Relaxed structures: ZrMnFeP2

In ZrMnFeP2, a fraction x of the Zr atoms was replaced by Hf. Every composition used one cell of 10 atoms with 2 of these sites, and the atoms and the lattice relaxed.

ZrMnFeP2 (F222), relaxed in r2SCAN (our DFT code):
{"group": "F222", "cell": {"a": 5.339, "b": 5.341, "c": 9.025}, "sites": [["Fe", "4d", 0.25, 0.25, 0.75], ["Mn", "4c", 0.25, 0.25, 0.25], ["P", "8g", 0, 0, 0.3701], ["Zr", "4a", 0, 0, 0]]}

ZrMnFeP2 (F222), relaxed in PBEsol (our DFT code):
{"group": "F222", "cell": {"a": 5.3, "b": 5.304, "c": 9.024}, "sites": [["Fe", "4d", 0.25, 0.25, 0.75], ["Mn", "4c", 0.25, 0.25, 0.25], ["P", "8g", 0, 0, 0.3715], ["Zr", "4a", 0, 0, 0]]}

ZrMnFeP2 (F222), relaxed in AM05 (VASP):
{"group": "F222", "cell": {"a": 5.295, "b": 5.299, "c": 9.012}, "sites": [["Fe", "4d", 0.25, 0.25, 0.75], ["Mn", "4c", 0.25, 0.25, 0.25], ["P", "8g", 0, 0, 0.3721], ["Zr", "4a", 0, 0, 0]]}

ZrMnFeP2 (F222), relaxed in TM (VASP):
{"group": "F222", "cell": {"a": 5.315, "b": 5.322, "c": 8.996}, "sites": [["Fe", "4d", 0.25, 0.25, 0.75], ["Mn", "4c", 0.25, 0.25, 0.25], ["P", "8g", 0, 0, 0.3722], ["Zr", "4a", 0, 0, 0]]}

ZrMnFeP2 (F222), relaxed in r2SCAN+rVV10 (our DFT code):
{"group": "F222", "cell": {"a": 5.328, "b": 5.33, "c": 9.003}, "sites": [["Fe", "4d", 0.25, 0.25, 0.75], ["Mn", "4c", 0.25, 0.25, 0.25], ["P", "8g", 0, 0, 0.3703], ["Zr", "4a", 0, 0, 0]]}

ZrMnFeP2 (started in F222), relaxed in HSE06 (our DFT code):
{"group": "I-4m2", "cell": {"a": 3.765, "c": 8.897}, "sites": [["Fe", "2d", 0, 0.5, 0.75], ["Mn", "2c", 0, 0.5, 0.25], ["P", "4e", 0, 0, 0.3689], ["Zr", "2a", 0, 0, 0]]}

HfZrMn2Fe2P4 (C222), relaxed in PBEsol (our DFT code):
{"group": "C222", "cell": {"a": 5.307, "b": 8.961, "c": 5.303}, "sites": [["Fe", "4k", 0.25, 0.25, 0.7505], ["Hf", "2a", 0, 0, 0], ["Mn", "4k", 0.25, 0.25, 0.2495], ["P", "4g", 0, 0.372, 0], ["P", "4h", 0, 0.1285, 0.5], ["Zr", "2c", 0, 0.5, 0.5]]}

HfZrMn2Fe2P4 (C222), relaxed in AM05 (VASP):
{"group": "C222", "cell": {"a": 5.3, "b": 8.945, "c": 5.296}, "sites": [["Fe", "4k", 0.25, 0.25, 0.7506], ["Hf", "2a", 0, 0, 0], ["Mn", "4k", 0.25, 0.25, 0.2495], ["P", "4g", 0, 0.3727, 0], ["P", "4h", 0, 0.1278, 0.5], ["Zr", "2c", 0, 0.5, 0.5]]}

HfZrMn2Fe2P4 (C222), relaxed in TM (VASP):
{"group": "C222", "cell": {"a": 5.319, "b": 8.948, "c": 5.305}, "sites": [["Fe", "4k", 0.25, 0.25, 0.7502], ["Hf", "2a", 0, 0, 0], ["Mn", "4k", 0.25, 0.25, 0.248], ["P", "4g", 0, 0.3732, 0], ["P", "4h", 0, 0.1276, 0.5], ["Zr", "2c", 0, 0.5, 0.5]]}

HfZrMn2Fe2P4 (C222), relaxed in r2SCAN+rVV10 (our DFT code):
{"group": "C222", "cell": {"a": 5.329, "b": 8.939, "c": 5.325}, "sites": [["Fe", "4k", 0.25, 0.25, 0.7506], ["Hf", "2a", 0, 0, 0], ["Mn", "4k", 0.25, 0.25, 0.2494], ["P", "4g", 0, 0.3713, 0], ["P", "4h", 0, 0.1293, 0.5], ["Zr", "2c", 0, 0.5, 0.5]]}

HfZrMn2Fe2P4 (C222), relaxed in HSE06 (our DFT code):
{"group": "C222", "cell": {"a": 5.328, "b": 8.844, "c": 5.328}, "sites": [["Fe", "4k", 0.25, 0.25, 0.7504], ["Hf", "2a", 0, 0, 0], ["Mn", "4k", 0.25, 0.25, 0.2496], ["P", "4g", 0, 0.3697, 0], ["P", "4h", 0, 0.1307, 0.5], ["Zr", "2c", 0, 0.5, 0.5]]}

HfMnFeP2 (F222), relaxed in r2SCAN (our DFT code):
{"group": "F222", "cell": {"a": 5.335, "b": 5.339, "c": 8.899}, "sites": [["Fe", "4d", 0.25, 0.25, 0.75], ["Hf", "4a", 0, 0, 0], ["Mn", "4c", 0.25, 0.25, 0.25], ["P", "8g", 0, 0, 0.3714]]}

HfMnFeP2 (F222), relaxed in PBEsol (our DFT code):
{"group": "F222", "cell": {"a": 5.305, "b": 5.31, "c": 8.902}, "sites": [["Fe", "4d", 0.25, 0.25, 0.75], ["Hf", "4a", 0, 0, 0], ["Mn", "4c", 0.25, 0.25, 0.25], ["P", "8g", 0, 0, 0.3721]]}

HfMnFeP2 (F222), relaxed in AM05 (VASP):
{"group": "F222", "cell": {"a": 5.296, "b": 5.301, "c": 8.879}, "sites": [["Fe", "4d", 0.25, 0.25, 0.75], ["Hf", "4a", 0, 0, 0], ["Mn", "4c", 0.25, 0.25, 0.25], ["P", "8g", 0, 0, 0.3728]]}

HfMnFeP2 (F222), relaxed in TM (VASP):
{"group": "F222", "cell": {"a": 5.307, "b": 5.32, "c": 8.88}, "sites": [["Fe", "4d", 0.25, 0.25, 0.75], ["Hf", "4a", 0, 0, 0], ["Mn", "4c", 0.25, 0.25, 0.25], ["P", "8g", 0, 0, 0.3732]]}

HfMnFeP2 (F222), relaxed in r2SCAN+rVV10 (our DFT code):
{"group": "F222", "cell": {"a": 5.323, "b": 5.327, "c": 8.878}, "sites": [["Fe", "4d", 0.25, 0.25, 0.75], ["Hf", "4a", 0, 0, 0], ["Mn", "4c", 0.25, 0.25, 0.25], ["P", "8g", 0, 0, 0.3716]]}

HfMnFeP2 (F222), relaxed in HSE06 (our DFT code):
{"group": "F222", "cell": {"a": 5.33, "b": 5.331, "c": 8.796}, "sites": [["Fe", "4d", 0.25, 0.25, 0.75], ["Hf", "4a", 0, 0, 0], ["Mn", "4c", 0.25, 0.25, 0.25], ["P", "8g", 0, 0, 0.37]]}
